Relaxed structures: CoPt2Ni5

In CoPt2Ni5, every Ni atom was replaced by Al, Cu or Pd. Each began in the structure of CoPt2Ni5, and the atoms and the lattice relaxed within its symmetry.

CoPt2Ni5 (I4/mmm), spin-polarized, relaxed in r2SCAN (VASP):
{"group": "I4/mmm", "cell": {"a": 3.754, "c": 13.555}, "sites": [["Co", "2a", 0, 0, 0], ["Ni", "2b", 0, 0, 0.5], ["Ni", "8g", 0, 0.5, 0.1143], ["Pt", "4e", 0, 0, 0.2503]]}

CoPt2Al5 (I4/mmm), relaxed in PBEsol (VASP):
{"group": "I4/mmm", "cell": {"a": 3.868, "c": 15.025}, "sites": [["Al", "2b", 0, 0, 0.5], ["Al", "8g", 0, 0.5, 0.1228], ["Co", "2a", 0, 0, 0], ["Pt", "4e", 0, 0, 0.2688]]}

CoPt2Cu5 (I4/mmm), spin-polarized, relaxed in PBEsol (VASP):
{"group": "I4/mmm", "cell": {"a": 4.154, "c": 11.302}, "sites": [["Co", "2a", 0, 0, 0], ["Cu", "2b", 0, 0, 0.5], ["Cu", "8g", 0, 0.5, 0.1145], ["Pt", "4e", 0, 0, 0.2474]]}

CoPt2Cu5 (I4/mmm), held on the lattice of CoPt2Ni5, spin-polarized, relaxed in r2SCAN (VASP):
{"group": "I4/mmm", "cell": {"a": 3.754, "c": 13.556}, "sites": [["Co", "2a", 0, 0, 0], ["Cu", "2b", 0, 0, 0.5], ["Cu", "8g", 0, 0.5, 0.1166], ["Pt", "4e", 0, 0, 0.2493]]}

CoPt2Cu5 (I4/mmm), held on the lattice of CoPt2Ni5, spin-polarized, relaxed in PBEsol (VASP):
{"group": "I4/mmm", "cell": {"a": 3.696, "c": 13.711}, "sites": [["Co", "2a", 0, 0, 0], ["Cu", "2b", 0, 0, 0.5], ["Cu", "8g", 0, 0.5, 0.1164], ["Pt", "4e", 0, 0, 0.2485]]}
